Relaxed structures: Sn3CdO4

Biaxial strain was applied to Sn3CdO4 in the (001) plane. Positive strain is tensile. Indices refer to the conventional cell of the ordered crystal (C2/m). The atoms and the rest of the lattice relaxed, so that the only stress is the imposed one.

Sn3CdO4 (C2/m), +1.2% biaxial strain in the (001) plane, relaxed in rev-vdW-DF2 (VASP):
{"group": "C2/m", "cell": {"a": 4.956, "b": 4.688, "c": 23.087, "beta": 92.94}, "sites": [["Cd", "4i", 0.2301, 0.5, 0.9503], ["O", "4i", 0.1723, 0, 0.2699], ["O", "4i", 0.1921, 0.5, 0.2036], ["O", "4i", 0.2256, 0.5, 0.4671], ["O", "4i", 0.2441, 0, 0.949], ["Sn", "4i", 0.1097, 0, 0.1763], ["Sn", "4i", 0.2127, 0.5, 0.5603], ["Sn", "4i", 0.2478, 0.5, 0.297]]}

Sn3CdO4 (C2/m), +2.4% biaxial strain in the (001) plane, relaxed in rev-vdW-DF2 (VASP):
{"group": "C2/m", "cell": {"a": 5.014, "b": 4.744, "c": 22.839, "beta": 93.48}, "sites": [["Cd", "4i", 0.224, 0.5, 0.9504], ["O", "4i", 0.1628, 0, 0.2688], ["O", "4i", 0.1858, 0.5, 0.2013], ["O", "4i", 0.2217, 0.5, 0.4665], ["O", "4i", 0.246, 0, 0.9487], ["Sn", "4i", 0.0964, 0, 0.1744], ["Sn", "4i", 0.2125, 0.5, 0.5605], ["Sn", "4i", 0.2449, 0.5, 0.2955]]}

Sn3CdO4 (C2/m), +3.6% biaxial strain in the (001) plane, relaxed in rev-vdW-DF2 (VASP):
{"group": "C2/m", "cell": {"a": 5.071, "b": 4.8, "c": 22.563, "beta": 93.98}, "sites": [["Cd", "4i", 0.2174, 0.5, 0.9502], ["O", "4i", 0.1487, 0, 0.2674], ["O", "4i", 0.1755, 0.5, 0.1986], ["O", "4i", 0.2176, 0.5, 0.4658], ["O", "4i", 0.2493, 0, 0.9482], ["Sn", "4i", 0.0791, 0, 0.1719], ["Sn", "4i", 0.2124, 0.5, 0.5608], ["Sn", "4i", 0.2373, 0.5, 0.2939]]}

Sn3CdO4 (C2/m), +3.6% biaxial strain in the (001) plane, other dimensions held, relaxed in rev-vdW-DF2 (VASP):
{"group": "C2/m", "cell": {"a": 5.075, "b": 4.8, "c": 23.329, "beta": 92.63}, "sites": [["Cd", "4i", 0.2244, 0.5, 0.9517], ["O", "4i", 0.1537, 0, 0.2642], ["O", "4i", 0.1866, 0.5, 0.1979], ["O", "4i", 0.221, 0.5, 0.467], ["O", "4i", 0.2486, 0.5, 0.0501], ["Sn", "4i", 0.0942, 0, 0.1719], ["Sn", "4i", 0.2054, 0.5, 0.5589], ["Sn", "4i", 0.2398, 0.5, 0.2899]]}
